Computed properties of C10H16N2O3Se4 (C2/c)

This crystal was derived from C10H16N2O3S4 (C2/c) by replacing S by Se.

We optimised the atoms and lattice with plane-wave r2SCAN+D3(BJ) in our DFT code, keeping the symmetry. For comparison we relaxed it with the hybrid HSE06+D3(BJ) (our DFT code).

Computing times, on virtual CPUs of a shared AMD EPYC server
Method | k-points | One run
r2SCAN+D3(BJ) (our DFT code) | 5×5×2 | 2.4 min on 4 CPUs
SCAN+rVV10 (VASP) | 5×5×2 | not given
DD-r2SCANH (VASP) | 3×3×1 | not given
HSE06+D3(BJ) (our DFT code) | 4×4×1 | 2 min on 6 CPUs
One run is the wall time to compute the 70-atom cell from scratch, at fixed geometry with those k-points, plus any analysis of its bands, orbitals and charges, which differs between methods. One run of DD-r2SCANH (VASP) leaves out the run for its permittivity. Semilocal runs correct the energies, forces and stresses of HSE06+D3(BJ) (our DFT code) for a coarse k-mesh, and a single run's time leaves them out.

The formation energy's elemental references include diamond-cubic C. HSE06+D3(BJ) (our DFT code): In tests on layered crystals, this functional made a layer's own lattice about 1% too small, and put the layers about 3% too close. The HSE06+D3(BJ) k-mesh is coarse, which can put its gap about 0.05 eV off.

Monoclinic, C2/c (No. 15), with a = 25.991 Å, b = 4.094 Å, c = 15.112 Å, β = 104.9°
H 8f (0.0463, 0.236, 0.4740), 8f (0.0410, 0.145, 0.0251), 8f (0.4110, 0.409, 0.0375), 8f (0.2108, 0.307, 0.0900), 8f (0.2303, 0.086, 0.5641), 8f (0.3266, 0.400, 0.0081), 8f (0.0203, 0.228, 0.6806), 8f (0.0305, 0.157, 0.2767)
C 8f (0.3771, 0.129, 0.2584), 8f (0.1085, 0.130, 0.5940), 8f (0.1617, 0.080, 0.6177), 8f (0.0692, 0.028, 0.5089), 8f (0.1958, 0.068, 0.0631)
N 8f (0.4106, 0.214, 0.3384)
O 8f (0.0366, 0.627, 0.1412), 4e (0, 0.011, 1/4)
Se 8f (0.3092, 0.268, 0.2615), 8f (0.1080, 0.425, 0.3389)

At 0 K, r2SCAN+D3(BJ) finds no imaginary vibration at the zone centre.

Property | Method and value
Band gap (eV) | r2SCAN+D3(BJ) gives 2.73, HSE06+D3(BJ) gives 3.39
Formation energy (eV/atom) | r2SCAN+D3(BJ) gives −0.140, HSE06+D3(BJ) gives −0.124
Volume per atom (Å³) | r2SCAN+D3(BJ) gives 11.10, HSE06+D3(BJ) gives 11.14

In r2SCAN+D3(BJ) the gap is nearly direct; the valence edge is mainly Se p. The hybrid DD-r2SCANH in the program VASP disagrees on the band gap, giving 4.59 eV. The machine-learned potential SevenNet-0+D3(BJ) has no result, as it relaxes the crystal to another structure.